Relaxed structures: ThTiB4

One point defect at a time was put into ThTiB4: B vacancy (site 1 of 3); Ti vacancy; Th vacancy. The perfect cell has 24 atoms. Its lattice was held, and the atoms relaxed.

A neutral B vacancy (site 1 of 3) in ThTiB4 (Cmmm), 24-atom cell, relaxed in r2SCAN:
23
Lattice="-3.7968 4.8636 -3.7133 3.7968 -4.8636 -3.7133 -3.7968 -4.8636 -3.7133" pbc="T T T"
B -3.797 -3.967 -9.283
B -2.094 -3.315 -9.283
Ti -2.484 -4.903 -7.532
Th -0.017 -2.937 -7.402
Th -3.786 -1.92 -7.401
Ti -1.291 0.01 -7.417
Ti -6.281 -0.039 -7.321
B -2.111 -6.381 -5.57
B -0.992 -4.895 -5.57
B 0.963 -4.929 -5.57
B -3.77 -4.03 -5.57
B -2.134 -3.368 -5.57
B -1.739 -1.493 -5.57
B -0.137 -0.82 -5.57
B -2.839 0.103 -5.57
B -4.641 0.223 -5.57
B -1.663 1.555 -5.57
Th -0.017 -2.937 -3.738
Th -3.786 -1.92 -3.739
Ti -1.291 0.01 -3.723
B -1.691 -1.54 -1.857
B 0.017 -0.903 -1.857
B -1.667 1.278 -1.857

A neutral B vacancy (site 1 of 3) in ThTiB4 (Cmmm), 24-atom cell, relaxed in PBEsol:
23
Lattice="-3.7736 4.8341 -3.6713 3.7736 -4.8341 -3.6713 -3.7736 -4.8341 -3.6713" pbc="T T T"
B -3.77 -3.942 -9.178
B -2.082 -3.294 -9.178
Ti -2.465 -4.879 -7.444
Th -0.014 -2.916 -7.319
Th -3.766 -1.911 -7.318
Ti -1.284 0.008 -7.335
Ti -6.239 -0.045 -7.242
B -2.095 -6.341 -5.507
B -0.982 -4.862 -5.507
B 0.947 -4.892 -5.507
B -3.744 -3.998 -5.507
B -2.113 -3.345 -5.507
B -1.731 -1.492 -5.507
B -0.134 -0.818 -5.507
B -2.818 0.089 -5.507
B -4.612 0.221 -5.507
B -1.658 1.54 -5.507
Th -0.014 -2.916 -3.695
Th -3.766 -1.911 -3.696
Ti -1.284 0.008 -3.679
B -1.686 -1.525 -1.836
B 0.014 -0.897 -1.836
B -1.661 1.285 -1.836

A neutral Ti vacancy in ThTiB4 (Cmmm), 24-atom cell, relaxed in r2SCAN:
{"group": "Imm2", "cell": {"a": 7.427, "b": 9.727, "c": 7.594}, "sites": [["B", "4c", 0.2414, 0.5, 0.8689], ["B", "4c", 0.2469, 0, 0.6292], ["B", "8e", 0.2381, 0.3432, 0.7205], ["B", "8e", 0.2412, 0.41, 0.4999], ["B", "8e", 0.249, 0.1571, 0.7791], ["Th", "4d", 0, 0.1945, 0.4959], ["Th", "4d", 0, 0.3011, 0.9991], ["Ti", "2a", 0, 0, 0.8501], ["Ti", "2b", 0, 0.5, 0.3278], ["Ti", "2b", 0, 0.5, 0.6683]]}

A neutral Ti vacancy in ThTiB4 (Cmmm), 24-atom cell, relaxed in PBEsol:
{"group": "Imm2", "cell": {"a": 7.343, "b": 9.668, "c": 7.547}, "sites": [["B", "4c", 0.2415, 0.5, 0.8697], ["B", "4c", 0.2468, 0, 0.6285], ["B", "8e", 0.2387, 0.3431, 0.7208], ["B", "8e", 0.2407, 0.4097, 0.4996], ["B", "8e", 0.2493, 0.1571, 0.7784], ["Th", "4d", 0, 0.1946, 0.4964], ["Th", "4d", 0, 0.3009, 0.9995], ["Ti", "2a", 0, 0, 0.851], ["Ti", "2b", 0, 0.5, 0.3271], ["Ti", "2b", 0, 0.5, 0.6686]]}

A neutral Th vacancy in ThTiB4 (Cmmm), 24-atom cell, relaxed in r2SCAN:
{"group": "Imm2", "cell": {"a": 7.427, "b": 7.594, "c": 9.727}, "sites": [["B", "4c", 0.2408, 0, 0.0894], ["B", "4c", 0.2481, 0.5, 0.4102], ["B", "8e", 0.2398, 0.2225, 0.1548], ["B", "8e", 0.2399, 0.2789, 0.3436], ["B", "8e", 0.2459, 0.1273, 0.5025], ["Th", "2a", 0, 0, 0.3031], ["Th", "2a", 0, 0, 0.696], ["Th", "2b", 0, 0.5, 0.2008], ["Ti", "4d", 0, 0.182, 0.986], ["Ti", "4d", 0, 0.3347, 0.5114]]}

A neutral Th vacancy in ThTiB4 (Cmmm), 24-atom cell, relaxed in PBEsol:
{"group": "Imm2", "cell": {"a": 7.343, "b": 7.547, "c": 9.668}, "sites": [["B", "4c", 0.2396, 0, 0.0894], ["B", "4c", 0.2481, 0.5, 0.41], ["B", "8e", 0.239, 0.2785, 0.3434], ["B", "8e", 0.2392, 0.2234, 0.1549], ["B", "8e", 0.2455, 0.1265, 0.5024], ["Th", "2a", 0, 0, 0.3028], ["Th", "2a", 0, 0, 0.6966], ["Th", "2b", 0, 0.5, 0.2008], ["Ti", "4d", 0, 0.1821, 0.9861], ["Ti", "4d", 0, 0.3343, 0.5117]]}
